Relaxed structures: HfVSi2O7

In HfVSi2O7, one O atom in 21 (site 1 of 4) was replaced by N, F or Se. All runs used one cell of 33 atoms, in which the atoms and the lattice relaxed.

HfVSi2O7 (C2), spin-polarized, relaxed in r2SCAN:
{"group": "C2", "cell": {"a": 6.534, "b": 8.485, "c": 4.715, "beta": 102.09}, "sites": [["Hf", "2a", 0, 0.9991, 0], ["O", "2b", 0, 0.6761, 0.5], ["O", "4c", 0.1115, 0.1838, 0.2814], ["O", "4c", 0.2246, 0.8433, 0.2131], ["O", "4c", 0.2485, 0.5287, 0.2169], ["Si", "4c", 0.2223, 0.6842, 0.4085], ["V", "2a", 0, 0.3737, 0]]}

HfVSi2O7 (C2), spin-polarized, relaxed in PBEsol:
{"group": "C2", "cell": {"a": 6.465, "b": 8.43, "c": 4.746, "beta": 101.86}, "sites": [["Hf", "2a", 0, 0.9986, 0], ["O", "2b", 0, 0.6882, 0.5], ["O", "4c", 0.1079, 0.1825, 0.2836], ["O", "4c", 0.2306, 0.8438, 0.207], ["O", "4c", 0.2435, 0.5254, 0.2161], ["Si", "4c", 0.2247, 0.6847, 0.4057], ["V", "2a", 0, 0.3693, 0]]}

HfVSi2O7 (C2), spin-polarized, relaxed in r2SCAN+D3(BJ)-ATM:
{"group": "C2", "cell": {"a": 6.523, "b": 8.46, "c": 4.706, "beta": 102.03}, "sites": [["Hf", "2a", 0, 0.9987, 0], ["O", "2b", 0, 0.6769, 0.5], ["O", "4c", 0.1113, 0.1839, 0.2809], ["O", "4c", 0.2254, 0.8434, 0.2131], ["O", "4c", 0.2487, 0.5281, 0.2179], ["Si", "4c", 0.2227, 0.6843, 0.4089], ["V", "2a", 0, 0.374, 0]]}

HfVSi2O7 (C2), spin-polarized, relaxed in HISS:
{"group": "C2", "cell": {"a": 6.521, "b": 8.503, "c": 4.694, "beta": 102.19}, "sites": [["Hf", "2a", 0, 0.9994, 0], ["O", "2b", 0, 0.673, 0.5], ["O", "4c", 0.1122, 0.1834, 0.2819], ["O", "4c", 0.2218, 0.8427, 0.2154], ["O", "4c", 0.2488, 0.5308, 0.2151], ["Si", "4c", 0.2217, 0.6841, 0.4086], ["V", "2a", 0, 0.3744, 0]]}

N substituting for O (site 1 of 4) in HfVSi2O7 (C2), 1 in 21, spin-polarized, relaxed in r2SCAN:
{"group": "C2", "cell": {"a": 12.434, "b": 8.393, "c": 7.19, "beta": 93.88}, "sites": [["Hf", "2a", 0, 0.0041, 0], ["Hf", "4c", 0.1616, 0.5173, 0.6588], ["N", "2b", 0, 0.7497, 0.5], ["O", "4c", 0.0041, 0.1557, 0.7737], ["O", "4c", 0.0079, 0.4718, 0.7734], ["O", "4c", 0.0609, 0.8206, 0.1623], ["O", "4c", 0.1075, 0.3208, 0.5034], ["O", "4c", 0.1582, 0.98, 0.9015], ["O", "4c", 0.1591, 0.6611, 0.895], ["O", "4c", 0.1717, 0.3129, 0.1767], ["O", "4c", 0.1746, 0.9686, 0.4357], ["O", "4c", 0.1869, 0.6534, 0.424], ["O", "4c", 0.2161, 0.3279, 0.8339], ["Si", "4c", 0.0634, 0.3166, 0.2843], ["Si", "4c", 0.1031, 0.8069, 0.3846], ["Si", "4c", 0.2291, 0.8208, 0.955], ["V", "2a", 0, 0.6304, 0], ["V", "4c", 0.1638, 0.1302, 0.6668]]}

N substituting for O (site 1 of 4) in HfVSi2O7 (C2), 1 in 21, spin-polarized, relaxed in PBEsol:
{"group": "C2", "cell": {"a": 12.389, "b": 8.353, "c": 7.176, "beta": 93.38}, "sites": [["Hf", "2a", 0, 0.0052, 0], ["Hf", "4c", 0.1604, 0.5198, 0.6586], ["N", "2b", 0, 0.7407, 0.5], ["O", "4c", 0.006, 0.474, 0.7779], ["O", "4c", 0.0062, 0.1551, 0.7725], ["O", "4c", 0.062, 0.8213, 0.1617], ["O", "4c", 0.1063, 0.3226, 0.5056], ["O", "4c", 0.1556, 0.66, 0.8984], ["O", "4c", 0.1588, 0.9822, 0.9004], ["O", "4c", 0.1737, 0.3028, 0.1793], ["O", "4c", 0.174, 0.9709, 0.4387], ["O", "4c", 0.1889, 0.6533, 0.4233], ["O", "4c", 0.2154, 0.3291, 0.8322], ["Si", "4c", 0.0633, 0.3164, 0.2849], ["Si", "4c", 0.1038, 0.807, 0.3852], ["Si", "4c", 0.2278, 0.8201, 0.9571], ["V", "2a", 0, 0.6337, 0], ["V", "4c", 0.1628, 0.1324, 0.6673]]}

N substituting for O (site 1 of 4) in HfVSi2O7 (C2), 1 in 21, spin-polarized, relaxed in r2SCAN+D3(BJ)-ATM:
{"group": "C2", "cell": {"a": 12.406, "b": 8.369, "c": 7.183, "beta": 93.9}, "sites": [["Hf", "2a", 0, 0.0046, 0], ["Hf", "4c", 0.1614, 0.518, 0.6587], ["N", "2b", 0, 0.7489, 0.5], ["O", "4c", 0.0042, 0.1554, 0.773], ["O", "4c", 0.0076, 0.4721, 0.7735], ["O", "4c", 0.0607, 0.8207, 0.1623], ["O", "4c", 0.1075, 0.321, 0.5036], ["O", "4c", 0.1584, 0.9805, 0.9021], ["O", "4c", 0.1588, 0.6608, 0.8959], ["O", "4c", 0.172, 0.3118, 0.1769], ["O", "4c", 0.1743, 0.9691, 0.4356], ["O", "4c", 0.187, 0.6533, 0.4235], ["O", "4c", 0.2158, 0.328, 0.8335], ["Si", "4c", 0.0636, 0.3165, 0.2847], ["Si", "4c", 0.103, 0.807, 0.3844], ["Si", "4c", 0.2291, 0.8207, 0.9556], ["V", "2a", 0, 0.6302, 0], ["V", "4c", 0.1636, 0.13, 0.6669]]}

N substituting for O (site 1 of 4) in HfVSi2O7 (C2), 1 in 21, spin-polarized, relaxed in HISS:
{"group": "C2", "cell": {"a": 12.412, "b": 8.4, "c": 7.16, "beta": 93.86}, "sites": [["Hf", "2a", 0, 0.0026, 0], ["Hf", "4c", 0.1617, 0.5159, 0.6582], ["N", "2b", 0, 0.7531, 0.5], ["O", "4c", 0.0052, 0.1557, 0.7736], ["O", "4c", 0.0099, 0.4701, 0.7661], ["O", "4c", 0.0622, 0.8235, 0.1633], ["O", "4c", 0.109, 0.3163, 0.5022], ["O", "4c", 0.1586, 0.9784, 0.8985], ["O", "4c", 0.1636, 0.662, 0.8898], ["O", "4c", 0.1671, 0.3189, 0.1702], ["O", "4c", 0.1748, 0.9672, 0.4397], ["O", "4c", 0.1864, 0.6541, 0.424], ["O", "4c", 0.2173, 0.3275, 0.8332], ["Si", "4c", 0.0619, 0.3156, 0.285], ["Si", "4c", 0.103, 0.8076, 0.3851], ["Si", "4c", 0.2305, 0.8215, 0.9538], ["V", "2a", 0, 0.6293, 0], ["V", "4c", 0.1656, 0.1298, 0.6672]]}

F substituting for O (site 1 of 4) in HfVSi2O7 (C2), 1 in 21, spin-polarized, relaxed in r2SCAN:
{"group": "C2", "cell": {"a": 12.54, "b": 8.509, "c": 7.175, "beta": 90.9}, "sites": [["F", "2b", 0, 0.1865, 0.5], ["Hf", "2a", 0, 0.9942, 0], ["Hf", "4c", 0.1678, 0.5036, 0.34], ["O", "4c", 0.007, 0.8417, 0.2238], ["O", "4c", 0.0126, 0.5308, 0.2345], ["O", "4c", 0.0443, 0.1798, 0.8277], ["O", "4c", 0.1159, 0.6839, 0.5232], ["O", "4c", 0.156, 0.6791, 0.8808], ["O", "4c", 0.1587, 0.0262, 0.0991], ["O", "4c", 0.1639, 0.3434, 0.1144], ["O", "4c", 0.1661, 0.3482, 0.5588], ["O", "4c", 0.1697, 0.0256, 0.5602], ["O", "4c", 0.2437, 0.1862, 0.8163], ["Si", "4c", 0.0614, 0.684, 0.7263], ["Si", "4c", 0.1209, 0.186, 0.6473], ["Si", "4c", 0.2231, 0.1851, 0.0451], ["V", "2a", 0, 0.3718, 0], ["V", "4c", 0.1677, 0.8635, 0.3372]]}

F substituting for O (site 1 of 4) in HfVSi2O7 (C2), 1 in 21, spin-polarized, relaxed in PBEsol:
{"group": "C2", "cell": {"a": 12.629, "b": 8.32, "c": 7.198, "beta": 92.68}, "sites": [["F", "2b", 0, 0.1894, 0.5], ["Hf", "2a", 0, 0.9954, 0], ["Hf", "4c", 0.1681, 0.51, 0.34], ["O", "4c", 0.0106, 0.5241, 0.2337], ["O", "4c", 0.0113, 0.8426, 0.2261], ["O", "4c", 0.0451, 0.18, 0.8269], ["O", "4c", 0.1126, 0.6845, 0.5231], ["O", "4c", 0.1559, 0.6869, 0.8808], ["O", "4c", 0.16, 0.0226, 0.1039], ["O", "4c", 0.1617, 0.3479, 0.1139], ["O", "4c", 0.1676, 0.3503, 0.557], ["O", "4c", 0.1684, 0.0206, 0.559], ["O", "4c", 0.2411, 0.1869, 0.818], ["Si", "4c", 0.0595, 0.684, 0.7251], ["Si", "4c", 0.1213, 0.1855, 0.6478], ["Si", "4c", 0.2219, 0.1863, 0.0473], ["V", "2a", 0, 0.368, 0], ["V", "4c", 0.1695, 0.8549, 0.3387]]}

F substituting for O (site 1 of 4) in HfVSi2O7 (C2), 1 in 21, spin-polarized, relaxed in r2SCAN+D3(BJ)-ATM:
{"group": "C2", "cell": {"a": 12.513, "b": 8.481, "c": 7.166, "beta": 90.97}, "sites": [["F", "2b", 0, 0.1871, 0.5], ["Hf", "2a", 0, 0.9937, 0], ["Hf", "4c", 0.168, 0.5036, 0.3399], ["O", "4c", 0.0074, 0.8419, 0.2247], ["O", "4c", 0.0124, 0.5301, 0.2351], ["O", "4c", 0.0439, 0.1798, 0.8278], ["O", "4c", 0.1163, 0.684, 0.5234], ["O", "4c", 0.1555, 0.6797, 0.8819], ["O", "4c", 0.159, 0.0257, 0.0992], ["O", "4c", 0.1639, 0.3437, 0.1141], ["O", "4c", 0.166, 0.3486, 0.5591], ["O", "4c", 0.1692, 0.0251, 0.5602], ["O", "4c", 0.2433, 0.1863, 0.8161], ["Si", "4c", 0.0614, 0.6839, 0.726], ["Si", "4c", 0.1207, 0.186, 0.6474], ["Si", "4c", 0.2232, 0.1851, 0.0448], ["V", "2a", 0, 0.372, 0], ["V", "4c", 0.1679, 0.8635, 0.3372]]}

Se substituting for O (site 1 of 4) in HfVSi2O7 (C2), 1 in 21, spin-polarized, relaxed in r2SCAN:
{"group": "C2", "cell": {"a": 12.694, "b": 8.55, "c": 7.27, "beta": 93.0}, "sites": [["Hf", "2a", 0, 0.0041, 0], ["Hf", "4c", 0.155, 0.5244, 0.6447], ["O", "4c", 0.0041, 0.1522, 0.2239], ["O", "4c", 0.0175, 0.4571, 0.783], ["O", "4c", 0.0626, 0.8188, 0.1459], ["O", "4c", 0.1106, 0.3262, 0.4863], ["O", "4c", 0.1541, 0.9763, 0.8931], ["O", "4c", 0.1617, 0.3336, 0.1421], ["O", "4c", 0.1674, 0.6628, 0.8787], ["O", "4c", 0.1829, 0.9765, 0.4196], ["O", "4c", 0.1955, 0.6478, 0.4105], ["O", "4c", 0.2395, 0.3253, 0.8253], ["Se", "2b", 0, 0.733, 0.5], ["Si", "4c", 0.064, 0.3176, 0.273], ["Si", "4c", 0.1468, 0.8119, 0.324], ["Si", "4c", 0.2262, 0.824, 0.9489], ["V", "2a", 0, 0.6234, 0], ["V", "4c", 0.1501, 0.1219, 0.6551]]}

Se substituting for O (site 1 of 4) in HfVSi2O7 (C2), 1 in 21, spin-polarized, relaxed in PBEsol:
{"group": "C2", "cell": {"a": 12.656, "b": 8.531, "c": 7.237, "beta": 92.25}, "sites": [["Hf", "2a", 0, 0.0066, 0], ["Hf", "4c", 0.1551, 0.523, 0.6479], ["O", "4c", 0.001, 0.1521, 0.2263], ["O", "4c", 0.0151, 0.4594, 0.787], ["O", "4c", 0.063, 0.8208, 0.1454], ["O", "4c", 0.1097, 0.326, 0.4897], ["O", "4c", 0.1546, 0.9787, 0.8904], ["O", "4c", 0.162, 0.661, 0.8842], ["O", "4c", 0.1639, 0.3231, 0.1441], ["O", "4c", 0.1815, 0.9796, 0.4232], ["O", "4c", 0.1967, 0.6487, 0.4144], ["O", "4c", 0.2395, 0.3271, 0.823], ["Se", "2b", 0, 0.7266, 0.5], ["Si", "4c", 0.0637, 0.3169, 0.2746], ["Si", "4c", 0.1453, 0.8133, 0.328], ["Si", "4c", 0.2233, 0.8228, 0.9506], ["V", "2a", 0, 0.6276, 0], ["V", "4c", 0.1512, 0.1237, 0.6552]]}

Se substituting for O (site 1 of 4) in HfVSi2O7 (C2), 1 in 21, spin-polarized, relaxed in r2SCAN+D3(BJ)-ATM:
{"group": "C2", "cell": {"a": 12.663, "b": 8.524, "c": 7.261, "beta": 93.04}, "sites": [["Hf", "2a", 0, 0.0046, 0], ["Hf", "4c", 0.155, 0.5246, 0.645], ["O", "4c", 0.004, 0.1517, 0.2248], ["O", "4c", 0.0174, 0.4573, 0.7828], ["O", "4c", 0.0626, 0.8187, 0.1457], ["O", "4c", 0.1109, 0.326, 0.4867], ["O", "4c", 0.1544, 0.977, 0.8937], ["O", "4c", 0.1616, 0.3328, 0.1418], ["O", "4c", 0.1671, 0.6625, 0.8798], ["O", "4c", 0.1826, 0.9773, 0.4193], ["O", "4c", 0.1952, 0.6472, 0.41], ["O", "4c", 0.2392, 0.3255, 0.8246], ["Se", "2b", 0, 0.7339, 0.5], ["Si", "4c", 0.0641, 0.3174, 0.2734], ["Si", "4c", 0.1466, 0.8121, 0.3242], ["Si", "4c", 0.2262, 0.8239, 0.9497], ["V", "2a", 0, 0.6232, 0], ["V", "4c", 0.1502, 0.1218, 0.6553]]}

Se substituting for O (site 1 of 4) in HfVSi2O7 (C2), 1 in 21, spin-polarized, relaxed in HISS:
{"group": "C2", "cell": {"a": 12.663, "b": 8.559, "c": 7.241, "beta": 93.06}, "sites": [["Hf", "2a", 0, 0.0029, 0], ["Hf", "4c", 0.1554, 0.5241, 0.644], ["O", "4c", 0.0053, 0.1531, 0.2227], ["O", "4c", 0.0183, 0.4559, 0.7824], ["O", "4c", 0.0632, 0.8185, 0.1462], ["O", "4c", 0.1103, 0.3268, 0.4853], ["O", "4c", 0.1532, 0.9745, 0.8924], ["O", "4c", 0.1617, 0.3362, 0.1423], ["O", "4c", 0.1692, 0.664, 0.8766], ["O", "4c", 0.1832, 0.974, 0.4205], ["O", "4c", 0.1954, 0.6486, 0.4104], ["O", "4c", 0.2401, 0.3264, 0.826], ["Se", "2b", 0, 0.7322, 0.5], ["Si", "4c", 0.0639, 0.3182, 0.2723], ["Si", "4c", 0.1472, 0.8113, 0.3239], ["Si", "4c", 0.2263, 0.8245, 0.9484], ["V", "2a", 0, 0.6225, 0], ["V", "4c", 0.1494, 0.1218, 0.6547]]}
